Crystal record: NbSn2Te4Se2 (C2/m)

NbSn2Te4Se2 was built from NbSn2S4Se2 (C2/m; itself made from SnS2 by substitution) by replacing S by Te.

Method
We optimised the atoms and lattice with plane-wave r2SCAN+D3(BJ) in our DFT code, keeping the symmetry. We then ran the hybrid HSE06+D3(BJ) (our DFT code) and OFR2 (VASP) on the result. For comparison we relaxed it with rVV10 (our DFT code).

Computing times, on virtual CPUs of a shared AMD EPYC server
Method | k-points | One run
r2SCAN+D3(BJ) (our DFT code) | 8×8×4 | 2.7 min on 1 CPU
r2SCAN+D3(BJ) (VASP) | 8×8×4 | not given
rVV10 (our DFT code) | 8×8×4 | 2.1 min on 1 CPU
OFR2 (VASP) | 8×8×4 | not given
r2SCAN (our DFT code) | 8×8×4 | 68 s on 2 CPUs
HSE06+D3(BJ) (our DFT code) | 8×8×4 | 2.1 min on 12 CPUs
One run is the wall time to compute the 9-atom cell from scratch, at fixed geometry with those k-points, plus any analysis of its bands, orbitals and charges, which differs between methods.

HSE06+D3(BJ) tends to make a metal's bands too wide and its moments too large, so a GGA is often nearer to measurement. OFR2 is an orbital-free form of r2SCAN, made for metals, which takes the density's Laplacian in place of the kinetic energy density. The density of states is a broadened average over interpolated bands, and can be 20% or more from the value at the Fermi level itself.

Structure
The crystal is monoclinic (C2/m). Its primitive cell in fractional coordinates:
a, b, c = 3.881, 7.436, 9.771 Å; α, β, γ = 103.76°, 90°, 105.13°
Te 0.3552 0.7104 0.4881
Te 0.6448 0.2896 0.5119
Te 0.3294 0.6588 0.8722
Te 0.6706 0.3412 0.1278
Se 0.0318 0.0637 0.7709
Se 0.9682 0.9363 0.2291
Nb 0 0 0.5
Sn 0.3252 0.6503 0.1727
Sn 0.6748 0.3497 0.8273

Properties
Method | Formation energy (eV/atom) | Volume per atom (Å³) | Density of states within 0.4 eV of E_F (states/eV per atom)
r2SCAN+D3(BJ) | −0.339 | 29.31 | 0.40
HSE06+D3(BJ) | n/a | n/a | 0.28
rVV10 | −0.248 | 30.18 | 0.61
OFR2 | n/a | n/a | 0.45

It has no band gap in r2SCAN+D3(BJ), and the states at the Fermi level are mainly Te p and Nb d. It has none in HSE06+D3(BJ) either.